Relaxed structures: Ge3Si3C8

In Ge3Si3C8, every Ge atom was replaced by Sn or Pb. Each began in the structure of Ge3Si3C8, and the atoms and the lattice relaxed within its symmetry.

Ge3Si3C8 (R3m), relaxed in PBEsol (VASP):
{"group": "R3m", "cell": {"a": 3.09, "c": 52.932}, "sites": [["C", "3a", 0, 0, 0.1093], ["C", "3a", 0, 0, 0.2851], ["C", "3a", 0, 0, 0.3922], ["C", "3a", 0, 0, 0.5408], ["C", "3a", 0, 0, 0.5708], ["C", "3a", 0, 0, 0.6747], ["C", "3a", 0, 0, 0.823], ["C", "3a", 0, 0, 0.9611], ["Ge", "3a", 0, 0, 0.4293], ["Ge", "3a", 0, 0, 0.7122], ["Ge", "3a", 0, 0, 0.8603], ["Si", "3a", 0, 0, 0.1447], ["Si", "3a", 0, 0, 0.2496], ["Si", "3a", 0, 0, 0.9967]]}

Sn3Si3C8 (R3m), unstable to distortion according to a learned potential, relaxed in PBEsol (VASP):
{"group": "R3m", "cell": {"a": 3.246, "c": 55.813}, "sites": [["C", "3a", 0, 0, 0.0404], ["C", "3a", 0, 0, 0.1774], ["C", "3a", 0, 0, 0.3302], ["C", "3a", 0, 0, 0.4268], ["C", "3a", 0, 0, 0.4548], ["C", "3a", 0, 0, 0.6082], ["C", "3a", 0, 0, 0.7154], ["C", "3a", 0, 0, 0.8875], ["Si", "3a", 0, 0, 0.0069], ["Si", "3a", 0, 0, 0.7489], ["Si", "3a", 0, 0, 0.8544], ["Sn", "3a", 0, 0, 0.1382], ["Sn", "3a", 0, 0, 0.2908], ["Sn", "3a", 0, 0, 0.5701]]}

Pb3Si3C8 (R3m), unstable to distortion according to a learned potential, relaxed in PBEsol (VASP):
{"group": "R3m", "cell": {"a": 3.302, "c": 57.406}, "sites": [["C", "3a", 0, 0, 0.0411], ["C", "3a", 0, 0, 0.1777], ["C", "3a", 0, 0, 0.3326], ["C", "3a", 0, 0, 0.4258], ["C", "3a", 0, 0, 0.4524], ["C", "3a", 0, 0, 0.6083], ["C", "3a", 0, 0, 0.7157], ["C", "3a", 0, 0, 0.8858], ["Pb", "3a", 0, 0, 0.1377], ["Pb", "3a", 0, 0, 0.2924], ["Pb", "3a", 0, 0, 0.57], ["Si", "3a", 0, 0, 0.0085], ["Si", "3a", 0, 0, 0.7481], ["Si", "3a", 0, 0, 0.8539]]}

Pb3Si3C8 (R3m), held on the lattice of Ge3Si3C8, relaxed in r2SCAN (VASP):
{"group": "R3m", "cell": {"a": 3.094, "c": 52.956}, "sites": [["C", "3a", 0, 0, 0.1145], ["C", "3a", 0, 0, 0.2854], ["C", "3a", 0, 0, 0.3913], ["C", "3a", 0, 0, 0.548], ["C", "3a", 0, 0, 0.5759], ["C", "3a", 0, 0, 0.6665], ["C", "3a", 0, 0, 0.8225], ["C", "3a", 0, 0, 0.958], ["Pb", "3a", 0, 0, 0.4295], ["Pb", "3a", 0, 0, 0.7062], ["Pb", "3a", 0, 0, 0.8621], ["Si", "3a", 0, 0, 0.1467], ["Si", "3a", 0, 0, 0.2524], ["Si", "3a", 0, 0, 0.9911]]}

Pb3Si3C8 (R3m), held on the lattice of Ge3Si3C8, relaxed in PBEsol (VASP):
{"group": "R3m", "cell": {"a": 3.09, "c": 52.931}, "sites": [["C", "3a", 0, 0, 0.1144], ["C", "3a", 0, 0, 0.2857], ["C", "3a", 0, 0, 0.3913], ["C", "3a", 0, 0, 0.5482], ["C", "3a", 0, 0, 0.5759], ["C", "3a", 0, 0, 0.6664], ["C", "3a", 0, 0, 0.8226], ["C", "3a", 0, 0, 0.9578], ["Pb", "3a", 0, 0, 0.4293], ["Pb", "3a", 0, 0, 0.706], ["Pb", "3a", 0, 0, 0.8621], ["Si", "3a", 0, 0, 0.1468], ["Si", "3a", 0, 0, 0.2526], ["Si", "3a", 0, 0, 0.991]]}
